Crystal record: MgIrP (P21/c)

The starting structure is a calculated one from the Open Quantum Materials Database.

How was it computed?
Structure relaxed by r2SCAN in our DFT code. Also run on that structure: the hybrid HSE06 (our DFT code). Relaxed separately: PBEsol (our DFT code) and the machine-learned potential PET-MAD-S 1.6.

Computing times, on virtual CPUs of a shared AMD EPYC server
Method | k-points | One run
r2SCAN (our DFT code) | 7×7×5 | 1.9 min on 1 CPU
r2SCAN (VASP) | 7×7×5 | not given
PBEsol (our DFT code) | 7×7×5 | 72 s on 1 CPU
v2-sregTM (VASP) | 7×7×5 | not given
r2SCAN+SOC (our DFT code) | 7×7×5 | 1.9 min on 4 CPUs
HSE06 (our DFT code) | 7×7×5 | 1.8 min on 8 CPUs
PET-MAD-S 1.6 | n/a | under 1 s on 1 CPU
One run is the wall time to compute the 12-atom cell from scratch, at fixed geometry with those k-points, plus any analysis of its bands, orbitals and charges, which differs between methods.

The formation energy's elemental references include orthorhombic P. HSE06 tends to make a metal's bands too wide and its moments too large, so a GGA is often nearer to measurement. The density of states is a broadened average over interpolated bands, and can be 20% or more from the value at the Fermi level itself.

Where are the atoms?
The crystal is monoclinic (P21/c). Its primitive cell in extended XYZ format, in Å:
12
Lattice="5.3364 0 0.0023 0 5.1743 0 -3.3469 0 6.7229" pbc="T T T"
Mg -1.833 3.158 5.943
Mg 3.823 2.016 0.782
Mg 2.149 0.571 4.144
Mg -0.16 4.603 2.582
P 0.973 0.584 0.253
P 1.017 4.59 6.472
P 2.69 3.171 3.111
P -0.701 2.003 3.614
Ir -0.705 0.614 5.423
Ir 2.694 4.561 1.302
Ir 1.021 3.201 4.663
Ir 0.969 1.974 2.062

What is known of its stability?
At 0 K, PBEsol finds no imaginary vibration at the zone centre.

What does the calculation predict?
Property | r2SCAN | HSE06 | PBEsol | PET-MAD-S 1.6
Formation energy (eV/atom) | −0.686 | n/a | −0.639 | −0.701
Volume per atom (Å³) | 15.47 | n/a | 15.28 | 15.31
Bulk modulus (GPa) | n/a | n/a | 123 | 117
Density of states within 0.4 eV of E_F (states/eV per atom) | 0.20 | 0.13 | 0.22 | n/a
Shear modulus (GPa) | n/a | n/a | 63 | 67
Debye temperature from elasticity (K) | n/a | n/a | 354 | 365
Highest phonon at Γ (cm⁻¹) | n/a | n/a | 478 | 456

It has no band gap in r2SCAN. It has none in HSE06 either.